VRu3Si2 (P4/mmm)

The starting structure is a calculated one from the Alexandria database (agm005773766).

How was it computed?
PBEsol: plane-wave DFT (our DFT code), gave the structure
HSE06: hybrid DFT (our DFT code), at the PBEsol geometry
MACE-MPA-0: machine-learned potential, relaxed for itself

Computing times, on virtual CPUs of a shared AMD EPYC server
Method | k-points | One run
PBEsol (our DFT code) | 14×14×5 | 62 s on 1 CPU
r2SCAN (VASP) | 14×14×5 | not given
OFR2 (VASP) | 14×14×5 | not given
rMS-RPBEl (VASP) | 14×14×5 | not given
HSE06 (our DFT code) | 13×13×5 | 71 s on 12 CPUs
MACE-MPA-0 | n/a | under 1 s on 1 CPU
One run is the wall time to compute the 6-atom cell from scratch, at fixed geometry with those k-points, plus any analysis of its bands, orbitals and charges, which differs between methods.

HSE06 tends to make a metal's bands too wide and its moments too large, so a GGA is often nearer to measurement. The density of states is a broadened average over interpolated bands, and can be 20% or more from the value at the Fermi level itself. The spins were started parallel, and another order may lie lower.

What does the calculation predict?
Formation energy (eV/atom): PBEsol gives −0.594, MACE-MPA-0 gives −0.570
Spin moment per atom (μB): PBEsol gives 0.03, HSE06 gives 0.20
Volume per atom (Å³): PBEsol gives 12.56, MACE-MPA-0 gives 12.90
Bulk modulus (GPa): PBEsol gives 277, MACE-MPA-0 gives 279
Density of states at E_F (states/eV per atom): PBEsol gives 0.56, HSE06 gives 0.22
Shear modulus (GPa): PBEsol gives 125, MACE-MPA-0 gives 110

It has no band gap in PBEsol, and the states at the Fermi level are mainly V d and Ru d. It has none in HSE06 either. With 18×18×6 k-points in place of 14×14×5, PBEsol gives a spin moment per atom of 0.00 μB.

What is known of its stability?
At 0 K, PBEsol finds no imaginary vibration at the zone centre.

Where are the atoms?
data_VRu3Si2
_symmetry_space_group_name_H-M 'P4/mmm'
_symmetry_Int_Tables_number 123
_cell_length_a 2.9
_cell_length_b 2.9
_cell_length_c 8.959
_cell_angle_alpha 90
_cell_angle_beta 90
_cell_angle_gamma 90
loop_
_atom_site_label
_atom_site_fract_x
_atom_site_fract_y
_atom_site_fract_z
Si1 0 0 0.335
V1 0 0 0
Ru1 0.5 0.5 0.5
Ru2 0.5 0.5 0.1786